Tetragonal ZrRuIrSi2 from first principles

ZrRuIrSi2 was modelled from ZrRuCoSi2 (I-4m2) by replacing Co by Ir.

Our DFT code relaxed the cell in r2SCAN, with our DFT code's soft PAW datasets, plane waves to 500 eV, Gaussian smearing of 0.1 eV. A copy was also relaxed with the hybrid HSE06 (our DFT code).

Computing times, on virtual CPUs of a shared AMD EPYC server
Method | k-points | One run
r2SCAN (our DFT code) | 10×10×10 | 58 s on 1 CPU
LAK (VASP) | 10×10×10 | not given
r2SCAN-L (VASP) | 10×10×10 | not given
HISS (our DFT code) | 8×8×8 | 47 s on 4 CPUs
HSE06 (our DFT code) | 8×8×8 | 48 s on 4 CPUs
PBEsol+DMFT (w2dynamics) | 12×12×12 | not given
One run is the wall time to compute the 5-atom cell from scratch, at fixed geometry with those k-points, plus any analysis of its bands, orbitals and charges, which differs between methods. DMFT's k-points and times are for primitive cells, which can have fewer atoms, and one run covers its bands and all the iterations of its loop.

The plasma energy is the unscreened one, from the bands' slopes on the Fermi surface, which was sampled on a fine grid of its own, and not on the k-mesh. It is not the plasmon's energy, which is shifted by transitions between bands. Among metals that have been measured, Drude fits to optical data mostly come within 10% of such values for simple and noble metals. They are up to about 40% lower for transition metals and their compounds, and lower still for strongly correlated ones. The mean over directions is a root mean square. Spin-orbit coupling can matter with Ir: in tests on metals with 5d elements, it lowered the plasma energy by 5% typically and 17% at most. The resistivity is only the part that phonons cause in a perfect, ordered crystal, by the Boltzmann equation with harmonic phonons and no thermal expansion. In tests, half of 74 compounds measured 1.1 to 2 times r2SCAN's value, or 1.2 to 2.1 times PBEsol's, in part from their defects. A quarter measured more, carbides often several times as much, and a few about a third less than was computed. Spin-orbit coupling is left out, and can matter with Ir: in tests with Ta, W, Re, Ir and Pt, leaving it out put the resistivity 4 to 36% low. The mean over directions is the inverse of the mean conductivity, and is near a polycrystal's value. HSE06 tends to make a metal's bands too wide and its moments too large, so a GGA is often nearer to measurement.

The crystal is tetragonal, I-4m2 (No. 119), with a = 4.020 Å, c = 9.584 Å. Its sites are Si 4e (0, 0, 0.378); Ir 2c (0, 1/2, 1/4); Zr 2a (0, 0, 0); Ru 2d (1/2, 0, 1/4).

Method | Formation energy (eV/atom) | Volume per atom (Å³) | Resistivity from phonons at 300 K (mean over directions), in μΩ cm | Drude plasma energy (mean over directions), in eV
r2SCAN | −0.948 | 15.49 | 23.7 | 4.76
HSE06 | −1.068 | 15.33 | n/a | n/a

It has no band gap in r2SCAN, and the states at the Fermi level are mainly Zr d and Ru d. It has none in HISS or HSE06 either. Dynamical mean-field theory (PBEsol+DMFT in w2dynamics; U = 4.7 eV and J = 0.62 eV on Ru d) describes the paramagnet at 600 K. Such results depend on U and J. The paramagnet is a Fermi liquid. It has a mass enhancement of 1.0 and no large unscreened d moment.

At 0 K, r2SCAN finds no imaginary vibration in a supercell of 320 atoms.